Crystal record: RbLaSe2 (P-3m1)

RbLaSe2 was modelled from NaLaSe2 (P-3m1) by replacing Na by Rb.

How was it computed?
We optimised the atoms and lattice with plane-wave r2SCAN in VASP, keeping the symmetry. We then ran G0W0@HSE06 (VASP) on the result.

Computing times, on virtual CPUs of a shared Intel Xeon server
Method | k-points | One run
r2SCAN (VASP) | 8×8×4 | 3.1 min on 1 CPU
mBJ (VASP) | 8×8×4 | 3.9 min on 1 CPU
LMBJ (VASP) | 8×8×4 | 7.1 min on 1 CPU
B3LYP (VASP) | 4×4×2 | 3.6 min on 1 CPU
HSE06 (VASP) | 4×4×2 | 2.8 min on 1 CPU
G0W0@HSE06 (VASP) | 4×4×2 | 9.1 min on 16 CPUs
evGW@r2SCAN (VASP) | 4×4×2 | 6.8 min on 16 CPUs
G0W0+BSE (VASP) | 8×8×4 | 32 min on 16 CPUs
One run is the wall time to compute the 4-atom cell from scratch, at fixed geometry with those k-points, plus any analysis of its bands, orbitals and charges, which differs between methods. The time of a method with +BSE in its name includes its semilocal bands and screening, but not the run whose gap it borrows.

The G0W0@HSE06 gap is rough, as its basis and k-mesh aren't fully converged. For the thermal conductivity, force constants were fitted to randomly displaced supercells, with k-meshes of their own, for the phonons' Boltzmann equation with three-phonon, four-phonon and isotope scattering. The crystal is perfect, ordered and at its 0 K volume, and conduction and scattering by electrons are left out. With r2SCAN or PBEsol, half of about 90 measured crystals came within a fifth and nine in ten within a factor of 2, not counting the softest and most anharmonic, for which no value is given. Heat that tunnels between modes is added, by Wigner's formula. Where no program gave Born charges under r2SCAN, PBEsol's were used, which in eleven tests changed a value by up to 4%. A learned potential lacks long-range dipole forces, and is typically 10 to 25% from DFT.

Where are the atoms?
data_RbLaSe2
_symmetry_space_group_name_H-M 'P-3m1'
_symmetry_Int_Tables_number 164
_cell_length_a 4.42
_cell_length_b 4.42
_cell_length_c 8.217
_cell_angle_alpha 90
_cell_angle_beta 90
_cell_angle_gamma 120
loop_
_atom_site_label
_atom_site_fract_x
_atom_site_fract_y
_atom_site_fract_z
Rb1 0 0 0
Se1 0.3333 0.6667 0.299
La1 0 0 0.5

What does the calculation predict?
Property | Method and value
Band gap (eV) | r2SCAN gives 2.74, G0W0@HSE06 gives 3.74
Formation energy (eV/atom) | r2SCAN gives −2.055
Volume per atom (Å³) | r2SCAN gives 34.75
Mean lattice thermal conductivity at 300 K (W/(m K)) | r2SCAN gives 2.17

In r2SCAN the gap is indirect; the valence edge is mainly Se p; the conduction edge is mainly La d. evGW@r2SCAN tends to overestimate gaps. The self-consistent evGW@r2SCAN in the program VASP gives a band gap of 4.14 eV. The machine-learned potential PET-OMAD-S disagrees on the mean lattice thermal conductivity at 300 K, giving 1.53 W/(m K).

What has been measured?
A sample of this composition has been made, with a cell that fits R-3m (Deng et al., 2002).

What is known of its stability?
At 0 K, r2SCAN finds no imaginary vibration at the zone centre.